Relaxed structures: Au5CuSn6

In Au5CuSn6, every Au atom was replaced by Ni, Pd or Ag. Each began in the structure of Au5CuSn6, and the atoms and the lattice relaxed within its symmetry.

Pd5CuSn6 (P-3m1), held on the lattice of Au5CuSn6, relaxed in PBEsol (VASP):
{"group": "P-3m1", "cell": {"a": 4.302, "c": 16.293}, "sites": [["Cu", "1b", 0, 0, 0.5], ["Pd", "1a", 0, 0, 0], ["Pd", "2c", 0, 0, 0.1688], ["Pd", "2c", 0, 0, 0.3389], ["Sn", "2d", "1/3", "2/3", 0.2525], ["Sn", "2d", "1/3", "2/3", 0.5828], ["Sn", "2d", "1/3", "2/3", 0.9152]]}
